Relaxed structures: Ca4Sb2S

Biaxial strain was applied to Ca4Sb2S in the (001) plane. Positive strain is tensile. The atoms and the rest of the lattice relaxed, so that the only stress is the imposed one.

Ca4Sb2S (I-42d), relaxed in HSE06 (VASP):
{"group": "I-42d", "cell": {"a": 9.154, "c": 9.526}, "sites": [["Ca", "16e", 0.0706, 0.1921, 0.3057], ["S", "4a", 0, 0, 0], ["Sb", "8d", 0.1285, 0.25, 0.625]]}

Ca4Sb2S (I-42d), relaxed in PBEsol (VASP):
{"group": "I-42d", "cell": {"a": 9.039, "c": 9.375}, "sites": [["Ca", "16e", 0.0709, 0.191, 0.3035], ["S", "4a", 0, 0, 0], ["Sb", "8d", 0.1258, 0.25, 0.625]]}

Ca4Sb2S (I-42d), -0.5% biaxial strain in the (001) plane, relaxed in HSE06 (VASP):
{"group": "I-42d", "cell": {"a": 9.109, "c": 9.551}, "sites": [["Ca", "16e", 0.071, 0.1922, 0.3056], ["S", "4a", 0, 0, 0], ["Sb", "8d", 0.1276, 0.25, 0.625]]}

Ca4Sb2S (I-42d), -0.5% biaxial strain in the (001) plane, relaxed in PBEsol (VASP):
{"group": "I-42d", "cell": {"a": 8.994, "c": 9.4}, "sites": [["Ca", "16e", 0.0713, 0.1913, 0.3035], ["S", "4a", 0, 0, 0], ["Sb", "8d", 0.125, 0.25, 0.625]]}

Ca4Sb2S (I-42d), -0.5% biaxial strain in the (001) plane, relaxed in r2SCAN (VASP):
{"group": "I-42d", "cell": {"a": 9.114, "c": 9.527}, "sites": [["Ca", "16e", 0.0712, 0.1916, 0.3051], ["S", "4a", 0, 0, 0], ["Sb", "8d", 0.1273, 0.25, 0.625]]}

Ca4Sb2S (I-42d), +0.5% biaxial strain in the (001) plane, relaxed in HSE06 (VASP):
{"group": "I-42d", "cell": {"a": 9.2, "c": 9.503}, "sites": [["Ca", "16e", 0.0702, 0.192, 0.3058], ["S", "4a", 0, 0, 0], ["Sb", "8d", 0.1294, 0.25, 0.625]]}

Ca4Sb2S (I-42d), +0.5% biaxial strain in the (001) plane, relaxed in PBEsol (VASP):
{"group": "I-42d", "cell": {"a": 9.084, "c": 9.35}, "sites": [["Ca", "16e", 0.0705, 0.1907, 0.3036], ["S", "4a", 0, 0, 0], ["Sb", "8d", 0.1266, 0.25, 0.625]]}

Ca4Sb2S (I-42d), +0.5% biaxial strain in the (001) plane, relaxed in r2SCAN (VASP):
{"group": "I-42d", "cell": {"a": 9.205, "c": 9.476}, "sites": [["Ca", "16e", 0.0704, 0.1912, 0.3052], ["S", "4a", 0, 0, 0], ["Sb", "8d", 0.1291, 0.25, 0.625]]}

Ca4Sb2S (I-42d), +1% biaxial strain in the (001) plane, relaxed in HSE06 (VASP):
{"group": "I-42d", "cell": {"a": 9.246, "c": 9.479}, "sites": [["Ca", "16e", 0.0698, 0.1919, 0.3059], ["S", "4a", 0, 0, 0], ["Sb", "8d", 0.1305, 0.25, 0.625]]}

Ca4Sb2S (I-42d), +1% biaxial strain in the (001) plane, relaxed in PBEsol (VASP):
{"group": "I-42d", "cell": {"a": 9.129, "c": 9.325}, "sites": [["Ca", "16e", 0.0702, 0.1904, 0.3036], ["S", "4a", 0, 0, 0], ["Sb", "8d", 0.1276, 0.25, 0.625]]}

Ca4Sb2S (I-42d), +1% biaxial strain in the (001) plane, relaxed in r2SCAN (VASP):
{"group": "I-42d", "cell": {"a": 9.251, "c": 9.452}, "sites": [["Ca", "16e", 0.07, 0.1911, 0.3053], ["S", "4a", 0, 0, 0], ["Sb", "8d", 0.13, 0.25, 0.625]]}

Ca4Sb2S (I-42d), +1% biaxial strain in the (001) plane, other dimensions held, relaxed in HSE06 (VASP):
{"group": "I-42d", "cell": {"a": 9.246, "c": 9.528}, "sites": [["Ca", "16e", 0.0698, 0.1927, 0.3066], ["S", "4a", 0, 0, 0], ["Sb", "8d", 0.1304, 0.25, 0.625]]}

Ca4Sb2S (I-42d), +1% biaxial strain in the (001) plane, other dimensions held, relaxed in PBEsol (VASP):
{"group": "I-42d", "cell": {"a": 9.129, "c": 9.375}, "sites": [["Ca", "16e", 0.0702, 0.1913, 0.3042], ["S", "4a", 0, 0, 0], ["Sb", "8d", 0.1275, 0.25, 0.625]]}

Ca4Sb2S (I-42d), +1% biaxial strain in the (001) plane, other dimensions held, relaxed in r2SCAN (VASP):
{"group": "I-42d", "cell": {"a": 9.251, "c": 9.502}, "sites": [["Ca", "16e", 0.07, 0.192, 0.3059], ["S", "4a", 0, 0, 0], ["Sb", "8d", 0.13, 0.25, 0.625]]}
